Relaxed structures: Sb2ScAlO6

Shear strain was applied to Sb2ScAlO6 between [1-100] and [0001]. The strain is the decrease of the right angle between them, in hundredths of a radian. Only the atoms relaxed in the strained cells.

Sb2ScAlO6 (R3m), +0.75% shear strain between [1-100] and [0001], relaxed in r2SCAN:
{"group": "Cm", "cell": {"a": 9.72, "b": 5.612, "c": 5.751, "beta": 123.86}, "sites": [["Al", "2a", 0.2205, 0, 0.6613], ["O", "2a", 0.4509, 0, 0.8384], ["O", "2a", 0.4717, 0.5, 0.3641], ["O", "4b", 0.1924, 0.2579, 0.8376], ["O", "4b", 0.1965, 0.2241, 0.3645], ["Sb", "2a", 0.0216, 0.5, 0.5653], ["Sb", "2a", 0.0242, 0, 0.0688], ["Sc", "2a", 0.2261, 0.5, 0.1763]]}

Sb2ScAlO6 (R3m), +0.75% shear strain between [1-100] and [0001], relaxed in PBEsol:
{"group": "Cm", "cell": {"a": 9.666, "b": 5.581, "c": 5.72, "beta": 123.85}, "sites": [["Al", "2a", 0.2197, 0, 0.6592], ["O", "2a", 0.4519, 0, 0.8424], ["O", "2a", 0.4719, 0.5, 0.3658], ["O", "4b", 0.1933, 0.2576, 0.8411], ["O", "4b", 0.1976, 0.2249, 0.3666], ["Sb", "2a", 0.0195, 0.5, 0.5597], ["Sb", "2a", 0.0222, 0, 0.0615], ["Sc", "2a", 0.2257, 0.5, 0.1745]]}

Sb2ScAlO6 (R3m), +1.5% shear strain between [1-100] and [0001], relaxed in r2SCAN:
{"group": "Cm", "cell": {"a": 9.72, "b": 5.612, "c": 5.731, "beta": 123.56}, "sites": [["Al", "2a", 0.2207, 0, 0.6613], ["O", "2a", 0.4504, 0, 0.8387], ["O", "2a", 0.4714, 0.5, 0.3641], ["O", "4b", 0.1918, 0.2579, 0.8374], ["O", "4b", 0.1965, 0.2238, 0.3644], ["Sb", "2a", 0.0218, 0.5, 0.5654], ["Sb", "2a", 0.0251, 0, 0.0688], ["Sc", "2a", 0.2268, 0.5, 0.1764]]}

Sb2ScAlO6 (R3m), +1.5% shear strain between [1-100] and [0001], relaxed in PBEsol:
{"group": "Cm", "cell": {"a": 9.667, "b": 5.581, "c": 5.7, "beta": 123.56}, "sites": [["Al", "2a", 0.2197, 0, 0.6592], ["O", "2a", 0.4513, 0, 0.8431], ["O", "2a", 0.4718, 0.5, 0.3655], ["O", "4b", 0.1922, 0.2573, 0.8407], ["O", "4b", 0.198, 0.2246, 0.3667], ["Sb", "2a", 0.0192, 0.5, 0.5597], ["Sb", "2a", 0.0237, 0, 0.0614], ["Sc", "2a", 0.2265, 0.5, 0.1746]]}

Sb2ScAlO6 (R3m), +2.25% shear strain between [1-100] and [0001], relaxed in r2SCAN:
{"group": "Cm", "cell": {"a": 9.721, "b": 5.612, "c": 5.711, "beta": 123.27}, "sites": [["Al", "2a", 0.2209, 0, 0.6613], ["O", "2a", 0.45, 0, 0.8389], ["O", "2a", 0.4712, 0.5, 0.3641], ["O", "4b", 0.1912, 0.2578, 0.8373], ["O", "4b", 0.1965, 0.2235, 0.3644], ["Sb", "2a", 0.0219, 0.5, 0.5654], ["Sb", "2a", 0.026, 0, 0.0688], ["Sc", "2a", 0.2275, 0.5, 0.1765]]}

Sb2ScAlO6 (R3m), +2.25% shear strain between [1-100] and [0001], relaxed in PBEsol:
{"group": "Cm", "cell": {"a": 9.667, "b": 5.581, "c": 5.68, "beta": 123.26}, "sites": [["Al", "2a", 0.2197, 0, 0.6591], ["O", "2a", 0.4508, 0, 0.8436], ["O", "2a", 0.4718, 0.5, 0.3653], ["O", "4b", 0.1913, 0.2571, 0.8405], ["O", "4b", 0.1983, 0.2244, 0.3668], ["Sb", "2a", 0.019, 0.5, 0.5598], ["Sb", "2a", 0.025, 0, 0.0612], ["Sc", "2a", 0.2274, 0.5, 0.1748]]}
